Monoclinic CsLuSeS from first principles

This crystal was derived from KLuS2 (R-3m) by replacing K by Cs, then making a 2 + 2 superlattice of S and Se (10-10) planes.

Structure relaxed by r2SCAN in the program VASP. Also run on that structure: the hybrid HSE06@PBE (GPAW). Relaxed separately: PBEsol (GPAW).

Computing times, on virtual CPUs of a shared Intel Xeon server
Method | k-points | One run
r2SCAN (VASP) | 6×3×2 | not given
r2SCAN (GPAW) | 6×3×2 | 15 min on 8 CPUs
PBEsol (GPAW) | 6×3×2 | 6.1 min on 8 CPUs
HSE06@PBE (GPAW) | 3×2×1 | 2 min on 6 CPUs
One run is the wall time to compute the 16-atom cell from scratch, at fixed geometry with those k-points, plus any analysis of its bands, orbitals and charges, which differs between methods.

The formation energy's elemental references include the S8 molecule.

Monoclinic, P21/m (No. 11), with a = 9.443 Å, b = 4.083 Å, c = 12.534 Å, β = 101.2°
Se 2e (0.085, 3/4, 0.3978), 2e (0.833, 1/4, 0.1441)
S 2e (0.427, 1/4, 0.1003), 2e (0.326, 1/4, 0.6536)
Cs 2e (0.385, 1/4, 0.3751), 2e (0.135, 3/4, 0.1268)
Lu 2e (0.620, 3/4, 0.1227), 2e (0.870, 1/4, 0.3727)

At 0 K, the machine-learned potential SevenNet-l3i5 finds no imaginary vibration in a supercell of 64 atoms.

Property | Method and value
Band gap (eV) | r2SCAN gives 2.20, HSE06@PBE gives 2.75, PBEsol gives 1.62
Formation energy (eV/atom) | r2SCAN gives −2.017, PBEsol gives −1.764
Volume per atom (Å³) | r2SCAN gives 29.63, PBEsol gives 28.43
Harmonic-mean hole mass (m_e) | r2SCAN gives 0.51, PBEsol gives 0.44

In r2SCAN the gap is direct in this ordered cell; the valence edge is mainly Se p and S p; the conduction edge is mainly Lu d. Local-orbital PBEsol in the program CP2K has no result, as it failed a test of convergence. LAK in the program VASP has no result, as its relaxation didn't settle in 14 steps.